Crystal record: CuPtAl3 (P2/c)

This crystal was derived from Cu2Al3 (P-3m1) by making a 2 + 2 superlattice of Cu and Pt (11-20) planes.

How was it computed?
The geometry is from r2SCAN (our DFT code, 500 eV cutoff) under symmetry constraints. Values from PBEsol (our DFT code) and the machine-learned potential MACE-MPA-0 follow a separate relaxation.

Computing times, on virtual CPUs of a shared AMD EPYC server
Method | k-points | One run
r2SCAN (our DFT code) | 6×4×4 | 2.6 min on 1 CPU
r2SCAN (GPAW) | 6×4×4 | not given
PBEsol (our DFT code) | 6×4×4 | 1.9 min on 1 CPU
r2SCAN+SOC (our DFT code) | 6×4×4 | 3.4 min on 4 CPUs
HSE06 (our DFT code) | 6×4×4 | 3.3 min on 8 CPUs
HISS (our DFT code) | 6×4×4 | 4.9 min on 8 CPUs
MACE-MPA-0 | n/a | under 1 s on 1 CPU
One run is the wall time to compute the 20-atom cell from scratch, at fixed geometry with those k-points, plus any analysis of its bands, orbitals and charges, which differs between methods.

The density of states is a broadened average over interpolated bands, and can be 20% or more from the value at the Fermi level itself. A review of the runs doubts the density of states, as the k-mesh, or the interpolation on it, may be too coarse.

Where are the atoms?
data_CuPtAl3
_symmetry_space_group_name_H-M 'P2/c'
_symmetry_Int_Tables_number 13
_cell_length_a 5.036
_cell_length_b 8.39
_cell_length_c 7.28
_cell_angle_alpha 90
_cell_angle_beta 90.22
_cell_angle_gamma 90
loop_
_atom_site_label
_atom_site_fract_x
_atom_site_fract_y
_atom_site_fract_z
Al1 0 0.376 0.25
Al2 0 0.1198 0.75
Al3 0.6497 0.6222 0.0846
Al4 0.6432 0.1222 0.087
Pt1 0.162 0.6349 0.0785
Cu1 0.1519 0.1211 0.0836

What is known of its stability?
At 0 K, PBEsol finds no imaginary vibration at the zone centre.

What does the calculation predict?
Property | Method and value
Formation energy (eV/atom) | r2SCAN gives −0.653, PBEsol gives −0.597, MACE-MPA-0 gives −0.590
Volume per atom (Å³) | r2SCAN gives 15.38, PBEsol gives 15.31, MACE-MPA-0 gives 15.54
Bulk modulus (GPa) | PBEsol gives 137, MACE-MPA-0 gives 132
Density of states within 0.4 eV of E_F (states/eV per atom) | r2SCAN gives 0.17, PBEsol gives 0.19
Shear modulus (GPa) | PBEsol gives 76, MACE-MPA-0 gives 63

It has no band gap in r2SCAN. It has none in HSE06 or HISS either. The force field EAM has no result, as its cell changes shape by over a third as it relaxes.